TaNbW2S8 (Imm2)

The starting structure is that of WS2 (P6_3/mmc), with 1/4 of the W replaced by Nb and 1/4 of the W replaced by Ta in one ordered arrangement.

How was it computed?
Structure relaxed by PBE+D3(BJ) in the program VASP.

Computing times, on virtual CPUs of a shared server
Method | k-points | Work | Runs | Total CPU time
PBE+D3(BJ) (VASP) | 9×9×9 | 3 cells of 12 atoms, relaxed | 22 | 5.4 h
r2SCAN+rVV10 (VASP) | 9×9×9 | 3 cells of 12 atoms, fixed geometry | 3 | 3 h
This crystal was computed as one of a series. A total includes any relaxation, mostly from another method's geometry, and further runs for band edges, spin states, other properties or references, whose cells and meshes can differ.

The formation energy's elemental references include the S8 molecule.

What does the calculation predict?
Property | PBE+D3(BJ)
Formation energy (eV/atom) | −1.043
Volume per atom (Å³) | 18.05

It has no band gap in PBE+D3(BJ), and the states at the Fermi level are mainly Nb d, Ta d and S p.

Where are the atoms?
The crystal is orthorhombic, Imm2 (No. 44), with a = 3.225 Å, b = 24.030 Å, c = 5.592 Å. Its sites are S 4d (0, 0.3144, 0.666), 4d (0, 0.0658, 0.334), 4d (0, 0.1856, 0.666), 4d (0, 0.4334, 0.334); Nb 2a (0, 0, 0.670); Ta 2b (1/2, 0, 0.164); W 4d (0, 1/4, 0.333).